Relaxed structures: In2Ga3Sb5

Biaxial strain was applied to In2Ga3Sb5 in the (0001) plane. Positive strain is tensile. Indices refer to the conventional cell of the ordered crystal (R3m). On the cubic axes of the simpler crystal in which Ga and In aren't told apart, (0001) is of the type {111}. The atoms and the rest of the lattice relaxed, so that the only stress is the imposed one.

In2Ga3Sb5 (R3m), relaxed in PBE (VASP):
{"group": "R3m", "cell": {"a": 4.518, "c": 55.361}, "sites": [["Ga", "3a", 0, 0, 0.6013], ["Ga", "3a", 0, 0, 0.8], ["Ga", "3a", 0, 0, 0.9985], ["In", "3a", 0, 0, 0.201], ["In", "3a", 0, 0, 0.3996], ["Sb", "3a", 0, 0, 0.0471], ["Sb", "3a", 0, 0, 0.2527], ["Sb", "3a", 0, 0, 0.4513], ["Sb", "3a", 0, 0, 0.65], ["Sb", "3a", 0, 0, 0.8485]]}

In2Ga3Sb5 (R3m), -2% biaxial strain in the (0001) plane, relaxed in PBE (VASP):
{"group": "R3m", "cell": {"a": 4.427, "c": 55.945}, "sites": [["Ga", "3a", 0, 0, 0.6016], ["Ga", "3a", 0, 0, 0.8002], ["Ga", "3a", 0, 0, 0.9988], ["In", "3a", 0, 0, 0.2013], ["In", "3a", 0, 0, 0.4], ["Sb", "3a", 0, 0, 0.0468], ["Sb", "3a", 0, 0, 0.2524], ["Sb", "3a", 0, 0, 0.4511], ["Sb", "3a", 0, 0, 0.6497], ["Sb", "3a", 0, 0, 0.8481]]}

In2Ga3Sb5 (R3m), -1% biaxial strain in the (0001) plane, relaxed in PBE (VASP):
{"group": "R3m", "cell": {"a": 4.472, "c": 55.661}, "sites": [["Ga", "3a", 0, 0, 0.0013], ["Ga", "3a", 0, 0, 0.2], ["Ga", "3a", 0, 0, 0.3986], ["In", "3a", 0, 0, 0.6002], ["In", "3a", 0, 0, 0.7989], ["Sb", "3a", 0, 0, 0.1517], ["Sb", "3a", 0, 0, 0.3501], ["Sb", "3a", 0, 0, 0.5488], ["Sb", "3a", 0, 0, 0.7475], ["Sb", "3a", 0, 0, 0.953]]}

In2Ga3Sb5 (R3m), +1% biaxial strain in the (0001) plane, relaxed in PBE (VASP):
{"group": "R3m", "cell": {"a": 4.563, "c": 55.054}, "sites": [["Ga", "3a", 0, 0, 0.6011], ["Ga", "3a", 0, 0, 0.7998], ["Ga", "3a", 0, 0, 0.9983], ["In", "3a", 0, 0, 0.2009], ["In", "3a", 0, 0, 0.3993], ["Sb", "3a", 0, 0, 0.0473], ["Sb", "3a", 0, 0, 0.2529], ["Sb", "3a", 0, 0, 0.4514], ["Sb", "3a", 0, 0, 0.6502], ["Sb", "3a", 0, 0, 0.8488]]}

In2Ga3Sb5 (R3m), +2% biaxial strain in the (0001) plane, relaxed in PBE (VASP):
{"group": "R3m", "cell": {"a": 4.608, "c": 54.793}, "sites": [["Ga", "3a", 0, 0, 0.0018], ["Ga", "3a", 0, 0, 0.2003], ["Ga", "3a", 0, 0, 0.399], ["In", "3a", 0, 0, 0.6008], ["In", "3a", 0, 0, 0.7993], ["Sb", "3a", 0, 0, 0.1511], ["Sb", "3a", 0, 0, 0.3497], ["Sb", "3a", 0, 0, 0.5485], ["Sb", "3a", 0, 0, 0.747], ["Sb", "3a", 0, 0, 0.9525]]}

In2Ga3Sb5 (R3m), +2% biaxial strain in the (0001) plane, other dimensions held, relaxed in PBE (VASP):
{"group": "R3m", "cell": {"a": 4.608, "c": 55.361}, "sites": [["Ga", "3a", 0, 0, 0.0017], ["Ga", "3a", 0, 0, 0.2001], ["Ga", "3a", 0, 0, 0.3989], ["In", "3a", 0, 0, 0.6008], ["In", "3a", 0, 0, 0.7992], ["Sb", "3a", 0, 0, 0.1512], ["Sb", "3a", 0, 0, 0.3498], ["Sb", "3a", 0, 0, 0.5486], ["Sb", "3a", 0, 0, 0.7471], ["Sb", "3a", 0, 0, 0.9526]]}
